Trigonal CsPdO6I from first principles

The starting structure is a calculated one from the Open Quantum Materials Database.

r2SCAN: meta-GGA DFT (VASP), gave the structure
HSE06: hybrid DFT (Quantum ESPRESSO), at the r2SCAN geometry
PBEsol: plane-wave DFT (VASP), relaxed for itself

Computing times, on virtual CPUs of a shared AMD EPYC server
Method | k-points | One run
r2SCAN (VASP) | 6×6×4 | not given
PBEsol (VASP) | 6×6×4 | not given
MS2 (GPAW) | 6×6×4 | 5.7 min on 4 CPUs
TASK (GPAW) | 6×6×4 | 6.3 min on 2 CPUs
HSE06 (Quantum ESPRESSO) | 3×3×2 | not given
DD-r2SCANH (VASP) | 3×3×2 | not given
PBEsol+DMFT (w2dynamics) | 8×8×6 | not given
One run is the wall time to compute the 9-atom cell from scratch, at fixed geometry with those k-points, plus any analysis of its bands, orbitals and charges, which differs between methods. One run of DD-r2SCANH (VASP) leaves out the run for its permittivity. DMFT's k-points and times are for primitive cells, which can have fewer atoms, and one run covers its bands and all the iterations of its loop.

Spin-orbit coupling is left out of the properties listed below, though the crystal holds I. The formation energy's elemental references include the I2 molecule.

data_CsPdO6I
_symmetry_space_group_name_H-M 'P312'
_symmetry_Int_Tables_number 149
_cell_length_a 5.161
_cell_length_b 5.161
_cell_length_c 6.851
_cell_angle_alpha 90
_cell_angle_beta 90
_cell_angle_gamma 120
loop_
_atom_site_label
_atom_site_fract_x
_atom_site_fract_y
_atom_site_fract_z
O1 0.6364 0.0163 0.3432
Pd1 0.3333 0.6667 0.5
I1 0.6667 0.3333 0.5
Cs1 0 0 0

Cs has 6 O at 3.04 Å; Pd has 6 O at 2.01 Å; I has 6 O at 1.90 Å.

At 0 K, PBEsol finds no imaginary vibration at the zone centre.

Property | r2SCAN | HSE06 | PBEsol
Band gap (eV) | 1.96 | 3.16 | 1.65
Formation energy (eV/atom) | −0.821 | n/a | −0.826
Volume per atom (Å³) | 17.56 | n/a | 17.36
Mean static permittivity | n/a | n/a | 8.0
Bulk modulus (GPa) | 56 | n/a | 54
Harmonic-mean electron mass (m_e) | 2.126 | n/a | 1.749

In r2SCAN the valence edge is mainly O p and Pd d; the conduction edge is mainly Pd d and O p. The hybrid DD-r2SCANH in the program VASP disagrees on the band gap, giving 4.01 eV. Dynamical mean-field theory (PBEsol+DMFT in w2dynamics; U = 5.2 eV and J = 0.7 eV on Pd d; a static U of 3 eV on I p and 8 eV on O p) describes the paramagnet at 600 K. Such results depend on U and J, and a gap is typically 0.6 eV off. The paramagnet is an insulator, whose states are 37% Pd d just below the gap and 48% just above. It has a gap of about 2.5 eV and no large unscreened d moment.